Relaxed structures: Ge5Si3

One point defect at a time was put into Ge5Si3: Ge vacancy (site 1 of 4); Si-on-Ge antisite (site 3 of 4); Si interstitial. The perfect cell has 48 atoms. Its lattice was held, and the atoms relaxed.

Ge5Si3 (Amm2), relaxed in r2SCAN:
{"group": "Amm2", "cell": {"a": 3.947, "b": 7.888, "c": 11.147}, "sites": [["Ge", "2a", 0, 0, 0.4972], ["Ge", "2b", 0.5, 0, 0.1221], ["Ge", "2b", 0.5, 0, 0.6251], ["Ge", "4e", 0.5, 0.25, 0.2528], ["Si", "2a", 0, 0, 0.9974], ["Si", "4d", 0, 0.2473, 0.8762]]}

Ge5Si3 (Amm2), relaxed in PBEsol:
{"group": "Amm2", "cell": {"a": 3.945, "b": 7.882, "c": 11.134}, "sites": [["Ge", "2a", 0, 0, 0.4971], ["Ge", "2b", 0.5, 0, 0.122], ["Ge", "2b", 0.5, 0, 0.6251], ["Ge", "4e", 0.5, 0.2499, 0.253], ["Si", "2a", 0, 0, 0.9973], ["Si", "4d", 0, 0.2471, 0.8763]]}

A neutral Ge vacancy (site 1 of 4) in Ge5Si3 (Amm2), 48-atom cell, relaxed in r2SCAN:
{"group": "C2", "cell": {"a": 17.649, "b": 11.147, "c": 11.159, "beta": 108.48}, "sites": [["Ge", "2a", 0, 0.5426, 0], ["Ge", "2b", 0, 0.0425, 0.5], ["Ge", "2b", 0, 0.5375, 0.5], ["Ge", "4c", 0.0672, 0.1726, 0.1332], ["Ge", "4c", 0.0825, 0.9151, 0.4132], ["Ge", "4c", 0.0831, 0.1692, 0.6695], ["Ge", "4c", 0.0836, 0.6699, 0.6654], ["Ge", "4c", 0.0849, 0.4197, 0.9145], ["Ge", "4c", 0.0861, 0.6659, 0.1719], ["Ge", "4c", 0.1564, 0.0448, 0.3129], ["Ge", "4c", 0.1592, 0.0351, 0.841], ["Ge", "4c", 0.169, 0.5448, 0.8316], ["Ge", "4c", 0.1721, 0.5368, 0.3394], ["Ge", "4c", 0.2446, 0.1692, 0.4891], ["Ge", "4c", 0.2474, 0.1697, 0], ["Ge", "4c", 0.2476, 0.9135, 0.2488], ["Si", "4c", 0.0002, 0.2949, 0.2483], ["Si", "4c", 0.0003, 0.7907, 0.7532], ["Si", "4c", 0.0728, 0.9083, 0.9285], ["Si", "4c", 0.0846, 0.4125, 0.4166], ["Si", "4c", 0.1654, 0.7893, 0.082], ["Si", "4c", 0.166, 0.292, 0.5822], ["Si", "4c", 0.1661, 0.2966, 0.0826], ["Si", "4c", 0.1674, 0.7944, 0.5843], ["Si", "4c", 0.2464, 0.9143, 0.7525]]}

A neutral Ge vacancy (site 1 of 4) in Ge5Si3 (Amm2), 48-atom cell, relaxed in PBEsol:
{"group": "C2", "cell": {"a": 17.639, "b": 11.134, "c": 11.152, "beta": 108.49}, "sites": [["Ge", "2a", 0, 0.5425, 0], ["Ge", "2b", 0, 0.0427, 0.5], ["Ge", "2b", 0, 0.5376, 0.5], ["Ge", "4c", 0.0652, 0.1651, 0.1282], ["Ge", "4c", 0.0826, 0.9152, 0.4131], ["Ge", "4c", 0.0833, 0.1691, 0.67], ["Ge", "4c", 0.0835, 0.6706, 0.6662], ["Ge", "4c", 0.0846, 0.4181, 0.9148], ["Ge", "4c", 0.0858, 0.6672, 0.1715], ["Ge", "4c", 0.1565, 0.0456, 0.313], ["Ge", "4c", 0.1598, 0.0347, 0.8415], ["Ge", "4c", 0.1688, 0.5444, 0.8319], ["Ge", "4c", 0.1718, 0.537, 0.339], ["Ge", "4c", 0.2447, 0.1691, 0.4891], ["Ge", "4c", 0.2476, 0.9134, 0.2491], ["Ge", "4c", 0.2479, 0.1707, 0], ["Si", "4c", 0.001, 0.7933, 0.7554], ["Si", "4c", 0.0011, 0.2923, 0.2471], ["Si", "4c", 0.071, 0.9151, 0.9311], ["Si", "4c", 0.0844, 0.4117, 0.4157], ["Si", "4c", 0.1643, 0.7915, 0.0805], ["Si", "4c", 0.1652, 0.2945, 0.0837], ["Si", "4c", 0.1659, 0.2921, 0.5821], ["Si", "4c", 0.1675, 0.7948, 0.5846], ["Si", "4c", 0.247, 0.9138, 0.7531]]}

A neutral Si-on-Ge antisite (site 3 of 4) in Ge5Si3 (Amm2), 48-atom cell, relaxed in r2SCAN:
{"group": "C2", "cell": {"a": 17.649, "b": 11.147, "c": 11.159, "beta": 108.48}, "sites": [["Ge", "2b", 0, 0.9972, 0.5], ["Ge", "4c", 0.0001, 0.7522, 0.7505], ["Ge", "4c", 0.0001, 0.2534, 0.7506], ["Ge", "4c", 0.0821, 0.6229, 0.918], ["Ge", "4c", 0.0834, 0.1254, 0.4163], ["Ge", "4c", 0.0834, 0.6222, 0.4167], ["Ge", "4c", 0.0834, 0.1221, 0.9166], ["Ge", "4c", 0.1663, 0.2534, 0.083], ["Ge", "4c", 0.1663, 0.7522, 0.0831], ["Ge", "4c", "1/6", 0.4972, 0.8339], ["Ge", "4c", 0.1667, 0.2529, 0.5833], ["Ge", "4c", 0.1667, 0.7529, 0.5834], ["Ge", "4c", 0.1669, 0.9972, 0.3335], ["Ge", "4c", 0.25, 0.1255, 0.2496], ["Ge", "4c", 0.25, 0.6222, 0.2501], ["Si", "2a", 0, 0.4974, 0], ["Si", "2a", 0, 0.9974, 0], ["Si", "2b", 0, 0.4975, 0.5], ["Si", "4c", 0.0825, 0.8761, 0.165], ["Si", "4c", 0.0825, 0.3764, 0.6649], ["Si", "4c", 0.083, 0.3781, 0.166], ["Si", "4c", 0.0842, 0.876, 0.6687], ["Si", "4c", 0.1662, 0.4975, 0.3325], ["Si", "4c", 0.1667, 0.9973, 0.8333], ["Si", "4c", 0.2488, 0.3763, 0.4976], ["Si", "4c", 0.2488, 0.8758, 0.9981]]}

A neutral Si-on-Ge antisite (site 3 of 4) in Ge5Si3 (Amm2), 48-atom cell, relaxed in PBEsol:
{"group": "C2", "cell": {"a": 17.639, "b": 11.134, "c": 11.152, "beta": 108.49}, "sites": [["Ge", "2b", 0, 0.9971, 0.5], ["Ge", "4c", 0.0001, 0.7523, 0.7506], ["Ge", "4c", 0.0002, 0.2536, 0.7507], ["Ge", "4c", 0.0821, 0.6228, 0.918], ["Ge", "4c", 0.0834, 0.1254, 0.4163], ["Ge", "4c", 0.0834, 0.6221, 0.4167], ["Ge", "4c", 0.0834, 0.1219, 0.9166], ["Ge", "4c", 0.1662, 0.2536, 0.0829], ["Ge", "4c", 0.1663, 0.7522, 0.0831], ["Ge", "4c", 0.1667, 0.7531, 0.5833], ["Ge", "4c", 0.1667, 0.253, 0.5833], ["Ge", "4c", 0.1667, 0.4971, 0.8339], ["Ge", "4c", 0.167, 0.9971, 0.3335], ["Ge", "4c", 0.2499, 0.1255, 0.2495], ["Ge", "4c", 0.25, 0.622, 0.2501], ["Si", "2a", 0, 0.4972, 0], ["Si", "2a", 0, 0.9972, 0], ["Si", "2b", 0, 0.4974, 0.5], ["Si", "4c", 0.0824, 0.8762, 0.1649], ["Si", "4c", 0.0825, 0.3765, 0.6648], ["Si", "4c", 0.0829, 0.3782, 0.1659], ["Si", "4c", 0.0843, 0.876, 0.6689], ["Si", "4c", 0.1662, 0.4974, 0.3324], ["Si", "4c", 0.1667, 0.9972, 0.8333], ["Si", "4c", 0.2487, 0.3764, 0.4974], ["Si", "4c", 0.2488, 0.8758, 0.9979]]}

A neutral Si interstitial in Ge5Si3 (Amm2), 48-atom cell, relaxed in r2SCAN (doubtful: the result may have an error that comes from the set-up or the analysis):
49
Lattice="7.8941 -3.9439 5.5737 -7.8941 3.9439 5.5737 -7.8941 -7.8878 0" pbc="T T T"
Ge -5.961 -7.994 1.28
Ge -5.961 -3.934 1.33
Ge -2.016 -0.035 1.334
Ge -2.015 -3.943 1.369
Ge -5.96 -5.968 2.641
Ge -9.945 -5.95 2.771
Ge -1.975 -5.925 2.769
Ge -5.966 -2.009 2.824
Ge -2.006 -1.982 2.802
Ge 1.936 -2.008 2.817
Si -7.99 -5.991 4.169
Si -3.93 -5.979 4.172
Si -0.056 -5.895 4.201
Si -7.96 -1.964 4.167
Si -3.973 -1.962 4.167
Si -0.044 -2.044 4.181
Si 3.917 -2.048 4.181
Si -4.004 1.98 4.159
Si -5.962 -4.983 4.927
Ge -3.958 -7.95 5.523
Ge -0.05 -7.9 5.511
Si -11.858 -3.987 5.523
Si 3.903 -3.973 5.546
Si -7.978 -3.893 5.501
Si -3.944 -3.884 5.507
Ge -0.062 -0.067 5.528
Ge -7.944 0.014 5.517
Ge -3.985 0.009 5.522
Si -0.038 -3.965 5.551
Ge -5.956 -7.864 6.918
Ge -9.916 -3.989 6.944
Ge -2.003 -3.953 6.945
Ge 1.934 -3.973 6.937
Ge -5.965 -0.001 6.935
Ge -2.002 -7.907 6.957
Ge -2.023 -0.029 6.955
Ge -5.96 -3.929 7.127
Ge 1.927 -1.964 8.347
Ge -9.899 -5.96 8.391
Ge -2.031 -5.933 8.376
Ge -2.016 -1.982 8.387
Ge -5.959 -5.969 8.459
Ge -5.956 -1.89 8.459
Si -0.037 -1.957 9.731
Si -7.946 -5.972 9.783
Si -3.972 -5.973 9.786
Si -3.962 -1.956 9.775
Ge -3.977 -3.957 11.087
Si -0.062 -0.039 11.092

A neutral Si interstitial in Ge5Si3 (Amm2), 48-atom cell, relaxed in PBEsol (doubtful: the result may have an error that comes from the set-up or the analysis):
49
Lattice="7.8899 -3.941 5.5669 -7.8899 3.941 5.5669 -7.8899 -7.8821 0" pbc="T T T"
Ge -5.947 -7.954 1.307
Ge -2.02 -0.048 1.331
Ge -5.958 -3.918 1.355
Ge -2.002 -3.938 1.358
Ge -9.998 -5.947 2.74
Ge -5.955 -5.93 2.696
Ge -1.906 -5.945 2.713
Ge -5.962 -1.965 2.794
Ge -2.016 -1.991 2.808
Ge 1.933 -1.993 2.817
Si -8.044 -5.978 4.106
Si -3.858 -5.949 4.086
Si -7.937 -1.966 4.142
Si -0.054 -5.889 4.221
Si -3.996 -1.977 4.154
Si -0.05 -2.05 4.173
Si 3.92 -2.04 4.166
Si -4.031 1.977 4.16
Si -5.957 -5.299 5.168
Si -7.886 -3.916 5.444
Ge -3.945 -7.914 5.475
Ge -0.044 -7.906 5.515
Si -11.841 -3.991 5.526
Si 3.9 -3.957 5.536
Si -4.009 -3.915 5.465
Ge -0.085 -0.057 5.497
Ge -7.932 0.011 5.497
Ge -3.984 -0.004 5.512
Si -0.065 -3.956 5.552
Ge -2.012 -7.892 6.938
Ge -5.954 -7.798 6.873
Ge -9.846 -4.013 6.883
Ge -2.054 -3.954 6.918
Ge 1.922 -3.932 6.914
Ge -5.963 0.015 6.924
Ge -2.027 -0.032 6.951
Ge -5.952 -3.853 7.163
Ge 1.918 -1.921 8.318
Ge -9.884 -5.952 8.376
Ge -2.033 -5.927 8.368
Ge -2.02 -1.989 8.379
Ge -5.957 -5.935 8.471
Ge -5.947 -1.829 8.498
Si -0.033 -1.953 9.713
Si -7.948 -5.981 9.784
Si -3.965 -5.981 9.785
Si -3.949 -1.954 9.786
Ge -3.98 -3.968 11.085
Si -0.053 -0.045 11.091
